Relaxed structures: NiAs

Biaxial strain was applied to NiAs in the (0001) plane. Positive strain is tensile. The atoms and the rest of the lattice relaxed, so that the only stress is the imposed one.

NiAs (P63/mmc), +0.75% biaxial strain in the (0001) plane, relaxed in r2SCAN (VASP):
{"group": "P6_3/mmc", "cell": {"a": 3.629, "c": 4.978}, "sites": [["As", "2c", "1/3", "2/3", 0.25], ["Ni", "2a", 0, 0, 0]]}

NiAs (P63/mmc), +0.75% biaxial strain in the (0001) plane, relaxed in PBEsol (VASP):
{"group": "P6_3/mmc", "cell": {"a": 3.629, "c": 4.909}, "sites": [["As", "2c", "1/3", "2/3", 0.25], ["Ni", "2a", 0, 0, 0]]}

NiAs (P63/mmc), +0.75% biaxial strain in the (0001) plane, relaxed in LDA (Quantum ESPRESSO):
{"group": "P6_3/mmc", "cell": {"a": 3.605, "c": 4.866}, "sites": [["As", "2c", "1/3", "2/3", 0.25], ["Ni", "2a", 0, 0, 0]]}

NiAs (P63/mmc), +1.5% biaxial strain in the (0001) plane, relaxed in r2SCAN (VASP):
{"group": "P6_3/mmc", "cell": {"a": 3.656, "c": 4.948}, "sites": [["As", "2c", "1/3", "2/3", 0.25], ["Ni", "2a", 0, 0, 0]]}

NiAs (P63/mmc), +1.5% biaxial strain in the (0001) plane, relaxed in PBEsol (VASP):
{"group": "P6_3/mmc", "cell": {"a": 3.656, "c": 4.877}, "sites": [["As", "2c", "1/3", "2/3", 0.25], ["Ni", "2a", 0, 0, 0]]}

NiAs (P63/mmc), +1.5% biaxial strain in the (0001) plane, relaxed in LDA (Quantum ESPRESSO):
{"group": "P6_3/mmc", "cell": {"a": 3.632, "c": 4.833}, "sites": [["As", "2c", "1/3", "2/3", 0.25], ["Ni", "2a", 0, 0, 0]]}

NiAs (P63/mmc), +2.25% biaxial strain in the (0001) plane, relaxed in r2SCAN (VASP):
{"group": "P6_3/mmc", "cell": {"a": 3.683, "c": 4.917}, "sites": [["As", "2c", "1/3", "2/3", 0.25], ["Ni", "2a", 0, 0, 0]]}

NiAs (P63/mmc), +2.25% biaxial strain in the (0001) plane, relaxed in PBEsol (VASP):
{"group": "P6_3/mmc", "cell": {"a": 3.683, "c": 4.848}, "sites": [["As", "2c", "1/3", "2/3", 0.25], ["Ni", "2a", 0, 0, 0]]}

NiAs (P63/mmc), +2.25% biaxial strain in the (0001) plane, relaxed in LDA (Quantum ESPRESSO):
{"group": "P6_3/mmc", "cell": {"a": 3.659, "c": 4.798}, "sites": [["As", "2c", "1/3", "2/3", 0.25], ["Ni", "2a", 0, 0, 0]]}

NiAs (P63/mmc), +2.25% biaxial strain in the (0001) plane, other dimensions held, relaxed in r2SCAN (VASP):
{"group": "P6_3/mmc", "cell": {"a": 3.683, "c": 5.008}, "sites": [["As", "2c", "1/3", "2/3", 0.25], ["Ni", "2a", 0, 0, 0]]}

NiAs (P63/mmc), +2.25% biaxial strain in the (0001) plane, other dimensions held, relaxed in PBEsol (VASP):
{"group": "P6_3/mmc", "cell": {"a": 3.683, "c": 4.943}, "sites": [["As", "2c", "1/3", "2/3", 0.25], ["Ni", "2a", 0, 0, 0]]}

NiAs (P63/mmc), +2.25% biaxial strain in the (0001) plane, other dimensions held, relaxed in LDA (Quantum ESPRESSO):
{"group": "P6_3/mmc", "cell": {"a": 3.659, "c": 4.9}, "sites": [["As", "2c", "1/3", "2/3", 0.25], ["Ni", "2a", 0, 0, 0]]}
